Relaxed structures from a DFT study of interstitial C in BaTiO3 (P4mm)

They can include metastable forms and reference structures, such as a clean host or a free molecule. Learned potentials proposed many of the starting structures, and made any amorphous part.

A periodic cell (Ba26CO78Ti26, charge -1, atomic moments summing to 0.7 μB), relaxed in r2SCAN:
131
Lattice="11.9159 3.972 0 0 11.9159 -4.1134 3.972 0 12.3402" pbc="T T T"
Ti 5.948 9.924 -2.152
Ti 9.903 9.948 -2.18
Ti 1.979 9.962 -2.139
Ti 9.918 13.898 -2.144
O 1.988 7.897 -1.997
O 5.968 7.937 -2.016
O 3.989 9.9 -2.008
O 7.943 9.935 -2.014
O 11.904 9.926 -2.021
O 5.953 11.907 -2.01
O 9.917 11.909 -2.01
O 7.944 13.897 -1.999
O 11.903 13.873 -2.007
O 1.988 11.817 -1.919
C 1.986 1.746 -0.056
Ba 4.132 4.063 -0.065
Ba 11.755 8.034 -0.071
Ba 7.947 3.972 -0.03
Ba 3.961 7.931 -0.025
Ba 7.936 7.945 -0.032
Ba 3.983 11.899 -0.009
Ba 7.925 11.922 -0.024
Ba 11.924 11.901 -0.026
O 5.958 1.985 0.119
O 1.989 5.909 0.136
O 5.998 5.987 0.122
O 9.925 5.955 0.11
O 1.99 9.895 0.115
O 5.963 9.91 0.105
O 9.896 9.964 0.119
O 9.934 13.893 0.103
O 1.984 2.945 0.45
Ti 5.94 1.988 1.975
Ti 1.976 5.906 1.994
Ti 5.958 5.978 1.978
Ti 9.927 5.955 1.959
Ti 1.98 9.888 1.957
Ti 5.951 9.925 1.961
Ti 9.912 9.946 1.971
Ti 9.925 13.896 1.954
Ti 1.979 1.983 2.1
O 3.968 1.986 2.114
O 5.969 3.974 2.103
O 9.932 3.97 2.105
O 4.012 5.986 2.106
O 7.965 5.958 2.12
O 11.922 5.958 2.113
O 5.981 7.947 2.11
O 1.991 7.978 2.124
O 9.928 7.953 2.1
O 3.985 9.93 2.102
O 7.947 9.937 2.116
O 11.895 9.959 2.106
O 5.96 11.901 2.084
O 9.92 11.926 2.114
O 11.915 13.904 2.096
O 1.993 4.125 2.436
Ba 4.002 3.984 4.125
Ba 7.934 3.966 4.09
Ba 11.909 3.95 4.1
Ba 3.973 7.948 4.089
Ba 7.945 7.947 4.089
Ba 11.896 7.958 4.114
Ba 3.969 11.907 4.067
Ba 7.934 11.918 4.077
Ba 11.912 11.92 4.084
O 1.98 1.945 4.214
O 5.952 1.982 4.223
O 5.967 5.967 4.221
O 9.933 5.958 4.223
O 5.958 9.901 4.2
O 9.926 9.934 4.222
O 9.948 13.899 4.198
O 13.902 13.899 4.225
O 13.902 10.022 4.272
Ti 9.912 13.899 6.047
Ti 5.957 1.986 6.114
Ti 13.901 5.94 6.077
Ti 5.956 5.978 6.074
Ti 9.925 5.956 6.069
Ti 9.922 9.93 6.068
Ti 13.897 9.941 6.084
Ti 5.947 9.958 6.053
O 5.959 11.872 6.116
Ti 13.884 13.889 6.066
O 3.958 1.986 6.199
O 7.957 1.988 6.199
O 5.965 3.981 6.214
O 9.931 3.974 6.214
O 13.902 3.977 6.221
O 3.977 5.965 6.229
O 7.951 5.96 6.219
O 11.912 5.959 6.206
O 5.962 7.929 6.218
O 9.927 7.949 6.22
O 13.899 7.949 6.205
O 3.974 9.923 6.213
O 7.951 9.923 6.216
O 11.909 9.937 6.225
O 9.936 11.916 6.216
O 11.93 13.901 6.214
O 13.902 11.935 6.253
O 5.957 1.957 8.203
Ba 3.976 3.973 8.186
Ba 7.939 3.97 8.188
Ba 11.918 3.962 8.186
Ba 7.929 7.947 8.201
Ba 11.917 7.947 8.184
Ba 3.984 7.953 8.205
Ba 7.979 11.869 8.198
Ba 11.903 11.931 8.196
Ba 15.847 15.837 8.195
O 5.962 5.957 8.335
O 9.935 5.965 8.315
O 13.883 5.954 8.298
O 5.959 9.933 8.335
O 9.937 9.918 8.34
O 13.892 9.943 8.325
O 13.887 13.898 8.349
Ti 5.95 1.993 10.153
Ti 13.909 5.948 10.151
Ti 5.956 5.958 10.184
Ti 9.953 5.975 10.152
O 3.935 1.993 10.254
O 7.984 1.994 10.263
O 5.959 3.942 10.271
O 9.962 3.976 10.307
O 13.895 3.978 10.325
O 7.959 5.952 10.322
O 11.91 5.957 10.313
O 13.869 7.949 10.304

A periodic cell (Ba12CO36Ti12, charge -1, atomic moments summing to 0.7 μB), relaxed in r2SCAN:
61
Lattice="-3.972 -7.944 -4.1134 3.972 -7.944 4.1134 -7.944 3.972 4.1134" pbc="T T T"
Ti -5.94 -5.92 -2.113
O -1.993 -11.889 -2.033
O -3.961 -9.915 -2.006
O -5.959 -7.923 -1.977
O -1.994 -7.907 -2.009
O -7.968 -5.953 -1.966
O -3.984 -5.921 -2.006
O -1.913 -3.971 -1.967
Ba -3.985 -7.928 -0.03
Ba -7.955 -3.983 0
Ba -3.972 -3.984 0.018
O -1.989 -13.891 0.128
O -5.929 -9.938 0.085
O -2.084 -9.874 0.061
O -9.94 -5.937 0.121
O -5.957 -5.939 0.117
O -1.99 -5.942 0.107
O -6.047 -1.987 0.143
O -1.9 -1.978 0.149
O -0.068 -10.509 1.502
Ti -5.931 -9.959 1.923
Ti -2.02 -9.952 1.963
Ti -9.961 -5.982 1.998
Ti -5.957 -5.959 1.994
Ti -1.998 -5.997 1.957
Ti -9.92 -1.988 1.968
Ti -5.973 -1.986 1.966
Ti -1.987 -1.993 1.965
O -5.945 -11.905 2.114
O -3.998 -9.919 2.111
O -5.939 -7.939 2.079
O -2.064 -7.885 2.092
O -7.94 -5.956 2.107
O 0.009 -5.971 2.092
O -3.972 -5.918 2.087
O -5.967 -3.958 2.115
O -1.974 -3.949 2.115
O -7.967 -1.994 2.126
O -3.979 -1.977 2.09
O -5.973 0.01 2.128
O -2.083 -11.933 2.169
C 0.036 -9.634 2.451
Ba -7.947 -8.119 3.867
Ba -3.965 -7.942 4.079
Ba 3.958 -7.938 4.107
Ba -7.967 -3.99 4.065
Ba -3.954 -3.967 4.071
Ba 0.015 -3.982 4.081
Ba -7.941 -0.01 4.11
Ba -3.968 0.007 4.083
O -5.953 -9.928 4.223
Ba 0.003 -7.831 4.233
O -5.888 -5.929 4.163
O -1.991 -5.938 4.243
O -5.973 -1.985 4.184
Ti -5.983 -2.065 6.029
Ti -5.913 -6.015 6.064
Ti -1.995 -5.943 6.107
O -3.945 -2.015 6.124
O -3.944 -5.925 6.243
O -5.878 -3.911 6.179

A periodic cell (Ba12CO36Ti12, charge +4), relaxed in HSE06:
61
Lattice="-3.972 -7.944 -4.1134 3.972 -7.944 4.1134 -7.944 3.972 4.1134" pbc="T T T"
Ti -6.177 -5.764 -2.183
O -2.057 -11.891 -1.977
O -4.261 -9.081 -2.001
C -4.839 -7.943 -2.007
O -4.26 -6.805 -2.014
O -2.096 -4.132 -1.97
Ba -3.952 -4.019 -0.052
Ba -7.957 -3.935 -0.078
Ba -3.969 -11.862 -0.028
O -5.932 -9.906 0.046
Ba -7.965 -7.897 0.014
O -1.968 -9.934 0.136
O -5.925 -5.956 0.084
O -5.926 -1.996 0.107
O -1.986 -13.872 0.156
O -1.953 -5.967 0.169
O -9.947 -5.924 0.242
O -1.983 -2.038 0.178
Ba -3.792 -7.913 0.415
Ti -5.901 -9.879 1.851
Ti -1.877 -9.912 1.948
Ti -5.853 -5.86 1.903
Ti -5.934 -1.931 1.879
Ti -1.821 -5.98 1.981
Ti -9.669 -5.835 2.017
Ti -2.187 -2.188 1.952
Ti -9.694 -2.009 1.974
O -3.99 -13.857 2.077
O -1.895 -11.933 2.11
O -3.965 -9.972 2.088
O 0 -9.97 2.108
O -7.964 -9.888 2.061
O 1.998 -8.062 2.091
O -5.922 -8.011 2.079
O -1.918 -7.96 2.149
O -7.89 -6.014 2.106
O 0.005 -5.97 2.129
O -3.989 -5.919 2.121
O -5.972 -3.984 2.082
O -1.885 -3.96 2.131
O -3.984 -2.061 2.097
O -7.88 -1.94 2.086
O -5.884 -0.019 2.066
O -2.143 0.003 2.109
O -9.737 -3.978 2.223
Ba -7.852 -7.962 4.049
Ba 0.037 -7.95 4.02
Ba -7.891 0.033 4.048
Ba -3.987 -7.944 4.059
Ba -4.024 -3.985 4.088
Ba -7.819 -3.95 4.114
O -1.972 -5.976 4.167
O -5.975 -9.998 4.311
O -5.956 -6.006 4.254
O -5.955 -1.941 4.275
Ti -2.032 -5.962 5.938
Ti -5.963 -5.936 6.034
O -1.983 -4.019 6.106
Ti -5.895 -1.835 6.059
O -3.938 -6.054 6.168
Ba -3.851 -3.974 7.829

A periodic cell (Ba12CO36Ti12, charge +3, net moment 1 μB), relaxed in HSE06:
61
Lattice="-3.972 -7.944 -4.1134 3.972 -7.944 4.1134 -7.944 3.972 4.1134" pbc="T T T"
Ti -2.042 -10.1 -2.109
Ti -6.134 -5.947 -2.108
O -1.994 -11.898 -2
O -3.957 -9.957 -1.97
O -5.94 -7.981 -1.953
O -7.923 -5.943 -2.006
O -2.141 -7.757 -1.789
O -3.706 -6.128 -1.799
C -2.656 -6.685 -1.224
Ba -0.062 -11.9 -0.052
O -2.191 -6.214 -0.101
Ba -7.921 -4.005 -0.06
Ba -3.96 -3.97 0.004
Ba -0.024 -3.972 0.027
Ba -0.044 -0.009 0.016
O -6.006 -10.002 0.15
O -1.98 -9.96 0.115
O -5.977 -5.963 0.132
O -9.97 -5.942 0.145
O -5.894 -1.987 0.11
O -1.948 -13.925 0.206
Ba -4.213 -8.165 0.222
O -1.962 -1.976 0.165
Ti -9.563 -1.601 1.627
Ti -2.034 -9.919 1.947
Ti -6.045 -6.005 1.946
Ti -5.865 -2.061 1.898
Ti -6.118 -10.088 2.002
O -1.969 -4.081 2.042
O -7.836 -1.918 2.045
Ti -1.986 -1.927 1.956
O -1.89 -11.989 2.146
O -5.967 -11.93 2.116
O -3.885 -9.986 2.108
O -7.963 -9.943 2.118
O 0.066 -9.919 2.085
O -1.969 -7.981 2.112
O -6.014 -7.859 2.115
O 2.002 -7.922 2.12
O -3.942 -5.976 2.112
O 0 -5.979 2.074
O -8.002 -5.883 2.108
O -5.948 -3.917 2.085
O -3.949 -1.99 2.113
O -5.931 0.078 2.108
Ti -2.055 -5.935 2.268
O -5.929 -9.906 4.003
Ba -3.921 -7.891 3.958
Ba 0.001 -7.959 4.091
O -2 -5.966 4.131
Ba -7.958 -3.978 4.095
Ba -4.016 -3.962 4.066
Ba -0.037 -3.987 4.129
Ba -4.001 -0.044 4.093
O -5.968 -5.898 4.214
O -5.976 -1.979 4.272
Ti -6.05 -5.879 6.007
Ti -6.04 -2.059 6.05
O -5.889 -7.821 6.183
Ti -2.118 -6.036 6.183
O -3.914 -5.935 6.209

A periodic cell (Ba12CO36Ti12, charge +2), relaxed in HSE06:
61
Lattice="-3.972 -7.944 -4.1134 3.972 -7.944 4.1134 -7.944 3.972 4.1134" pbc="T T T"
Ba -3.994 -7.935 -4.09
Ti -2.075 -10.027 -2.071
Ti -6.143 -5.931 -2.093
O -1.998 -11.89 -1.977
O -5.95 -7.975 -1.953
O -7.941 -5.936 -2.013
O -3.555 -6.132 -1.795
O -2.149 -7.972 -1.632
C -2.403 -6.683 -1.22
Ba -0.089 -11.901 -0.055
Ba -7.956 -3.998 -0.039
Ba -3.962 -3.982 -0.025
Ba -0.001 -3.937 0.011
O -1.979 -10.018 0.147
O -2.164 -6.314 0.081
O -5.987 -5.973 0.123
O -5.902 -2.004 0.093
O -1.939 -13.929 0.219
Ba -4.191 -8.12 0.157
O -9.972 -5.903 0.226
O -1.972 -1.946 0.172
Ti -9.627 -1.53 1.608
Ti -5.905 -2.054 1.89
Ti -6.107 -10.073 1.986
Ti -2.047 -9.912 1.966
Ti -6.072 -6.018 1.954
O -1.993 -4.117 2.009
O -7.861 -1.899 2.013
Ti -2.006 -1.899 1.975
O -3.906 -9.991 2.095
O -7.952 -9.93 2.101
O 0.069 -9.908 2.086
O -6.002 -7.871 2.111
O 2.014 -7.905 2.117
O -3.956 -5.978 2.122
O 0.021 -5.985 2.083
O -7.961 -5.907 2.131
Ti -2.095 -5.944 2.104
O -5.955 -3.912 2.088
O -3.971 -1.983 2.106
O -5.936 0.085 2.093
O -1.885 -12.021 2.167
O 2.06 -11.737 2.151
O -1.977 -8.031 2.153
O -0.036 -2.048 2.154
Ba -3.926 -7.893 3.938
O -5.94 -9.954 3.976
Ba -0.009 -7.951 4.072
O -2.015 -5.976 4.123
Ba -7.94 -3.977 4.094
Ba -0.052 -3.99 4.096
Ba -4.016 -3.948 4.05
Ba -4.041 -0.022 4.101
O -5.959 -5.906 4.217
O -2.041 -2.05 4.226
O -5.982 -1.963 4.256
Ti -2.11 -6.017 6.033
Ti -6.038 -5.86 6.022
Ti -6.049 -2.021 6.047
O -3.914 -5.913 6.198
O -1.995 -3.985 6.189

A periodic cell (Ba12CO36Ti12, charge +1, net moment 1 μB), relaxed in HSE06:
61
Lattice="-3.972 -7.944 -4.1134 3.972 -7.944 4.1134 -7.944 3.972 4.1134" pbc="T T T"
O -3.951 -5.966 -2.794
Ti -6.192 -6 -2.204
O -1.979 -11.923 -1.986
O -3.965 -9.918 -1.96
O -5.918 -7.896 -1.973
O -2.003 -7.907 -1.99
O -7.976 -5.975 -1.954
O -1.984 -4.063 -1.99
C -3.927 -6.001 -1.609
Ba -7.906 -4.01 -0.023
Ba -3.977 -8.064 0.128
Ba -3.927 -3.92 0.109
O -5.957 -9.931 0.205
O -1.956 -9.946 0.161
O -9.938 -5.96 0.165
O -6.013 -5.962 0.208
O -1.891 -5.964 0.22
O -5.915 -2.016 0.177
O -1.966 -2.007 0.191
Ti -9.662 -1.982 1.897
Ti -6.016 -10.003 2.031
Ti -2.002 -10.001 1.961
Ti -5.941 -5.982 1.967
Ti -1.977 -6.003 1.974
Ti -9.92 -5.917 1.954
Ti 1.925 -5.937 2.006
Ti -5.862 -2.016 1.978
Ti -1.933 -2.011 1.993
O -1.928 -11.986 2.128
O -5.949 -11.934 2.13
O -3.874 -9.973 2.107
O 0.052 -9.983 2.134
O -1.952 -7.963 2.141
O 1.999 -8.012 2.122
O -5.934 -7.926 2.146
O -3.945 -5.961 2.114
O 0.029 -5.97 2.128
O -7.967 -5.924 2.134
O -5.932 -0.009 2.143
O -7.9 -9.949 2.208
O -5.913 -3.952 2.16
O -1.968 -3.942 2.162
O -7.871 -2.004 2.163
O -3.947 -1.973 2.152
Ba -7.947 -7.834 3.968
Ba -0.009 -7.994 4.054
Ba -3.94 -7.945 4.055
Ba -7.93 -3.98 4.117
Ba -3.975 -3.98 4.115
Ba -0.033 -3.966 4.078
Ba -7.926 -0.016 4.121
Ba -3.968 -0.031 4.141
O -5.726 -9.952 4.18
O 1.806 -5.986 4.204
O -5.955 -5.982 4.261
O -1.972 -5.982 4.268
O -5.931 -1.995 4.314
Ti -6.008 -5.973 6.049
Ti -2.06 -6.032 6.056
O -3.948 -6.02 6.222
Ba -3.99 -4.12 8.084

A periodic cell (Ba12CO36Ti12), relaxed in HSE06:
61
Lattice="-3.972 -7.944 -4.1134 3.972 -7.944 4.1134 -7.944 3.972 4.1134" pbc="T T T"
O -3.977 -5.969 -2.821
Ti -6.034 -5.999 -2.191
O -1.974 -11.92 -1.987
O -3.955 -9.941 -1.956
O -5.893 -7.91 -1.991
O -2.02 -7.922 -2.016
O -7.943 -5.978 -1.973
O -2.007 -4.053 -2.015
C -3.925 -5.994 -1.59
Ba -7.909 -4.001 -0.034
Ba -3.983 -8.046 0.118
Ba -3.946 -3.927 0.104
O -5.944 -9.926 0.193
O -1.948 -9.927 0.158
O -9.932 -5.97 0.153
O -6.043 -5.955 0.221
O -1.887 -5.966 0.243
O -5.922 -2.016 0.187
O -1.964 -2.029 0.199
Ti -9.93 -5.925 1.948
Ti -9.805 -1.986 1.889
Ti -1.984 -9.981 1.964
Ti -5.943 -5.976 1.973
Ti -1.973 -6 1.988
Ti 1.923 -5.934 2.045
Ti -5.926 -2.016 1.995
Ti -1.945 -2.025 2.014
O -1.906 -11.97 2.108
O -5.947 -11.94 2.124
Ti -6.008 -9.991 2.06
O -3.864 -9.97 2.093
O 0.049 -9.965 2.144
O 2.005 -8.014 2.125
O -5.939 -7.924 2.142
O -3.954 -5.96 2.127
O 0.017 -5.971 2.13
O -7.975 -5.917 2.145
O -7.904 -2.004 2.147
O -5.933 -0.012 2.15
O -7.897 -9.952 2.187
O -1.952 -7.966 2.156
O -5.922 -3.953 2.169
O -1.97 -3.957 2.179
O -3.94 -1.981 2.158
Ba -7.944 -7.831 3.975
O -5.74 -9.952 4.11
Ba -3.948 -7.962 4.077
Ba 0.012 -7.985 4.092
O 1.811 -5.984 4.126
Ba -7.929 -3.956 4.114
Ba -3.975 -3.967 4.127
Ba -0.015 -3.977 4.112
Ba -7.927 -0.035 4.112
Ba -3.962 -0.032 4.124
O -5.957 -5.975 4.255
O -1.968 -5.989 4.276
O -5.941 -1.997 4.311
Ti -5.994 -5.967 6.044
Ti -1.989 -6.023 6.066
O -3.955 -6.027 6.223
Ba -3.985 -4.127 8.094

A periodic cell (Ba12CO36Ti12, charge -1, net moment 1 μB), relaxed in HSE06:
61
Lattice="-3.972 -7.944 -4.1134 3.972 -7.944 4.1134 -7.944 3.972 4.1134" pbc="T T T"
Ti -5.975 -5.992 -2.17
O -3.949 -9.953 -2.029
O -5.949 -7.924 -1.976
O -7.911 -5.975 -1.998
O -3.951 -5.973 -1.996
Ti -2.009 -5.967 -2.046
O -1.973 -8.06 -1.925
O -1.979 -3.821 -1.652
Ba -0.172 -11.854 -0.089
Ba -3.992 -7.978 -0.038
Ba -7.907 -4.025 -0.031
Ba -4.004 -3.965 -0.006
O -1.983 -13.917 0.137
O -1.984 -9.952 0.128
O -5.937 -5.975 0.144
O -1.974 -6.02 0.104
O -9.915 -5.947 0.102
O -5.966 -2.005 0.133
O -2.002 -1.904 0.187
Ti -2.037 -9.953 1.941
Ti -5.988 -9.924 1.926
Ti -5.981 -5.976 1.949
Ti -1.975 -5.977 1.919
Ti -9.979 -5.923 1.934
O -3.925 -9.937 2.037
O -5.942 -7.997 2.046
Ti -6.004 -1.965 1.955
Ti -2.04 -2.011 1.995
O -1.971 -11.921 2.112
O 0.005 -9.918 2.11
O -1.964 -7.954 2.101
O 1.987 -7.914 2.109
O -7.905 -6.001 2.096
O -3.938 -5.981 2.101
O -0.01 -5.97 2.081
O -5.954 -4.02 2.124
O -1.983 -3.994 2.067
O 1.974 -4.008 2.082
O -7.935 -2.009 2.112
O -3.97 -2.01 2.115
O -5.943 -0.051 2.098
Ba -3.824 -7.858 4.039
Ba -0.016 -3.991 4.047
C -5.951 -10.16 4.065
Ba 0.001 -7.951 4.073
Ba 3.915 -7.989 4.063
Ba -7.929 -4.02 4.087
Ba -3.996 -4.003 4.069
O -1.975 -2.034 4.124
Ba -7.923 0.022 4.1
Ba -3.988 -0.01 4.07
O -1.946 -5.973 4.225
O -5.982 -2.008 4.2
O -5.954 -6.029 4.274
O -5.965 -8.958 4.576
Ti -5.959 -2.017 6.016
Ti -6.009 -6.028 6.103
Ti -2.003 -5.903 6.058
O -1.957 -4.03 6.125
O -3.993 -2.001 6.124
O -3.913 -5.956 6.214

A periodic cell (Ba12CO36Ti12, charge -2), relaxed in HSE06:
61
Lattice="-3.972 -7.944 -4.1134 3.972 -7.944 4.1134 -7.944 3.972 4.1134" pbc="T T T"
C -3.889 -5.972 -2.321
Ti -5.944 -5.965 -2.093
O -3.964 -9.955 -2.008
O -4.389 -5.97 -1.072
Ba -7.915 -3.959 -0.056
Ba -3.91 -8.106 0.036
Ba -3.918 -3.82 0.047
O -5.926 -9.962 0.112
O -1.971 -9.975 0.132
O -9.889 -5.978 0.101
O -1.938 -5.976 0.059
O -5.912 -1.996 0.118
O -1.936 -1.985 0.116
O -6.286 -5.995 0.186
Ti -9.896 -2.001 1.836
Ti -1.909 -9.966 1.948
Ti -5.908 -9.947 1.949
Ti -5.953 -5.967 1.922
Ti -9.865 -5.921 1.921
Ti -1.951 -5.948 1.854
Ti -1.952 -1.941 1.942
O -4.002 -6.002 2.005
O -0.047 -5.997 2.036
Ti -5.976 -1.979 2.02
O -5.946 -11.938 2.08
O -2.001 -11.93 2.077
O -3.972 -9.966 2.087
O -0.004 -9.96 2.08
O -5.947 -7.999 2.086
O -1.985 -7.983 2.074
O -9.834 -4.06 2.075
O -5.928 -4.018 2.079
O -1.978 -4.029 2.067
O -7.819 -2.002 2.078
O -3.89 -2.001 2.109
O -5.93 -0.003 2.077
O -1.984 -0.031 2.071
O -9.823 0.065 2.076
O -7.973 -6.008 2.189
Ba -3.916 -7.96 4.028
Ba 0.015 -7.951 4.041
Ba -7.937 -7.949 4.017
O 1.915 -5.986 3.985
Ba 0.026 -4.005 4.028
O -5.867 -9.948 4.126
Ba -7.885 -3.965 4.075
Ba -3.963 -3.967 4.051
O -5.93 -2.013 4.124
Ba -3.996 -0.064 4.084
Ba -7.885 -0.02 4.069
O -5.921 -5.98 4.19
O -2.007 -5.974 4.198
Ti -5.869 -6.016 6.003
Ti -1.93 -5.96 6.007
O -0.051 -5.971 6.114
O -3.954 -5.953 6.178
O -5.953 -3.998 6.161
Ti -5.914 -2.005 6.188
O -3.962 -2.021 6.177
O -5.96 -0.058 6.161
Ba -3.961 -4.016 8.123

A periodic cell (Ba12CO36Ti12, charge +3, net moment 1 μB), relaxed in HSE06:
61
Lattice="-3.972 -7.944 -4.1134 3.972 -7.944 4.1134 -7.944 3.972 4.1134" pbc="T T T"
Ti -6.137 -5.813 -2.265
O -4.248 -6.739 -2.058
O -2.085 -11.859 -1.994
O -4.256 -9.155 -2.047
O -2.108 -4.168 -1.991
C -4.832 -7.945 -1.814
Ba -3.955 -4.059 -0.061
Ba -7.925 -3.961 -0.074
Ba -3.986 -11.826 -0.027
Ba -7.923 -7.91 -0.009
O -2.017 -13.843 0.069
O -5.95 -9.904 0.124
O -2.01 -2.07 0.088
O -5.918 -2.019 0.115
O -1.955 -9.934 0.159
O -5.935 -5.962 0.154
O -1.941 -5.969 0.195
O -9.919 -5.927 0.192
Ba -3.793 -7.92 0.404
Ti -5.916 -9.885 1.911
Ti -5.854 -5.888 1.944
Ti -2.15 -2.143 1.872
Ti -9.728 -2.035 1.94
Ti -5.925 -1.957 1.892
Ti -1.89 -9.92 1.961
Ti -1.835 -5.973 1.993
Ti -9.702 -5.846 1.978
O -2.172 0.002 2.025
O -3.969 -13.858 2.063
O -1.873 -11.97 2.098
O -3.936 -9.979 2.119
O 0.008 -9.973 2.113
O -7.972 -9.874 2.09
O -5.912 -7.989 2.133
O 1.995 -8.045 2.089
O -7.918 -6.011 2.117
O 0.007 -5.954 2.13
O -3.968 -5.908 2.147
O -5.963 -3.975 2.117
O -1.862 -3.924 2.114
O -3.968 -2.051 2.081
O -7.898 -1.956 2.077
O -5.89 -0.025 2.068
O -1.899 -7.958 2.181
O -9.752 -3.989 2.2
Ba 0.017 -7.945 4.025
Ba -7.891 0.012 4.022
Ba -7.862 -7.946 4.059
Ba -3.968 -7.939 4.087
Ba -3.996 -3.958 4.1
Ba -7.842 -3.945 4.111
O -1.968 -5.951 4.195
O -5.954 -10.006 4.269
O -5.955 -6 4.263
O -5.953 -1.939 4.273
Ti -2.026 -5.949 5.979
Ti -5.974 -5.915 6.056
Ti -5.91 -1.819 6.066
O -3.941 -6.048 6.183
O -1.985 -4.01 6.153
Ba -3.896 -3.976 7.917

A periodic cell (Ba12CO36Ti12, charge +4), relaxed in DD-RSH-CAM:
61
Lattice="-3.972 -7.944 -4.1134 3.972 -7.944 4.1134 -7.944 3.972 4.1134" pbc="T T T"
Ti -6.196 -5.758 -2.197
O -2.024 -11.891 -1.953
O -4.331 -9.065 -2
C -4.909 -7.941 -2.008
O -4.331 -6.816 -2.012
O -2.053 -4.121 -1.955
Ba -3.941 -4.023 -0.067
Ba -7.969 -3.924 -0.084
Ba -3.968 -11.855 -0.037
O -5.953 -9.912 0.03
Ba -7.989 -7.898 0.017
O -1.958 -9.937 0.128
O -5.942 -5.945 0.076
O -5.929 -1.999 0.09
O -2.002 -13.867 0.155
O -1.94 -5.963 0.17
O -1.992 -2.05 0.184
O -9.939 -5.916 0.302
Ba -3.78 -7.914 0.392
Ti -5.916 -9.883 1.819
Ti -1.876 -9.916 1.938
Ti -5.857 -5.866 1.877
Ti -2.207 -2.199 1.947
Ti -5.926 -1.946 1.854
Ti -1.823 -5.976 1.978
Ti -9.657 -2.011 2.014
O -5.881 -0.011 2.042
O -4.007 -13.84 2.066
O -1.907 -11.934 2.102
O -3.96 -9.968 2.068
O 0.001 -9.976 2.103
O -7.94 -9.896 2.073
O 2.013 -8.063 2.108
O -5.918 -8.009 2.06
O -1.915 -7.961 2.131
O -7.865 -6.002 2.125
O 0.005 -5.956 2.128
O -3.993 -5.924 2.101
Ti -9.635 -5.832 2.056
O -5.962 -3.982 2.066
O -1.891 -3.963 2.126
O -3.998 -2.067 2.086
O -7.854 -1.943 2.097
O -2.202 0.004 2.098
O -9.739 -3.973 2.251
Ba -3.994 -7.951 4.041
Ba 0.04 -7.957 3.997
Ba -7.827 -7.974 4.061
O -1.978 -5.977 4.148
Ba -4.035 -3.99 4.087
Ba -7.798 -3.945 4.133
Ba -7.857 0.038 4.053
O -5.942 -6.009 4.281
O -5.943 -1.941 4.307
O -5.96 -9.998 4.368
Ti -2.03 -5.976 5.91
Ti -5.955 -5.947 6.051
O -1.982 -4.007 6.096
Ti -5.891 -1.838 6.078
O -3.922 -6.045 6.17
Ba -3.825 -3.98 7.848

A periodic cell (Ba12CO36Ti12, charge +3, net moment 1 μB), relaxed in DD-RSH-CAM:
61
Lattice="-3.972 -7.944 -4.1134 3.972 -7.944 4.1134 -7.944 3.972 4.1134" pbc="T T T"
Ti -2.049 -10.112 -2.109
Ti -6.15 -5.945 -2.098
O -2 -11.905 -1.994
O -3.957 -9.955 -1.957
O -7.934 -5.943 -2.003
O -5.941 -7.98 -1.939
O -2.138 -7.75 -1.793
O -3.666 -6.13 -1.813
C -2.645 -6.695 -1.234
Ba -0.071 -11.904 -0.051
O -2.182 -6.221 -0.132
Ba -7.923 -4.004 -0.065
Ba -3.961 -3.976 0.001
Ba -0.027 -3.968 0.028
Ba -0.05 -0.017 0.016
O -1.978 -9.962 0.116
O -5.982 -5.964 0.135
O -5.885 -1.988 0.106
O -1.95 -13.93 0.228
O -6.008 -9.998 0.167
Ba -4.219 -8.162 0.23
O -9.975 -5.946 0.164
O -1.964 -1.976 0.198
Ti -9.551 -1.583 1.61
Ti -2.023 -9.919 1.944
Ti -6.062 -6 1.948
Ti -5.872 -2.058 1.887
Ti -6.128 -10.095 2.017
O -7.822 -1.914 2.032
Ti -1.996 -1.922 1.976
O -1.892 -12.001 2.146
O -5.972 -11.93 2.113
O -3.865 -9.987 2.108
O -7.966 -9.949 2.121
O 0.073 -9.922 2.08
O -1.966 -7.984 2.106
O 1.999 -7.924 2.118
O -6.019 -7.84 2.118
O -3.929 -5.975 2.105
O 0.002 -5.985 2.081
O -8.005 -5.885 2.108
O -1.97 -4.089 2.051
O -5.948 -3.91 2.078
O -3.952 -1.989 2.115
O -5.932 0.084 2.102
Ti -2.049 -5.933 2.276
Ba -3.921 -7.891 3.941
O -5.927 -9.905 3.984
Ba 0.009 -7.965 4.089
O -1.998 -5.964 4.137
Ba -7.958 -3.98 4.094
Ba -4.02 -3.953 4.059
Ba -0.037 -3.981 4.134
Ba -4.012 -0.047 4.098
O -5.968 -5.892 4.21
O -5.982 -1.983 4.285
Ti -6.044 -5.881 5.996
Ti -6.043 -2.066 6.051
O -5.886 -7.801 6.177
Ti -2.12 -6.037 6.161
O -3.915 -5.929 6.202
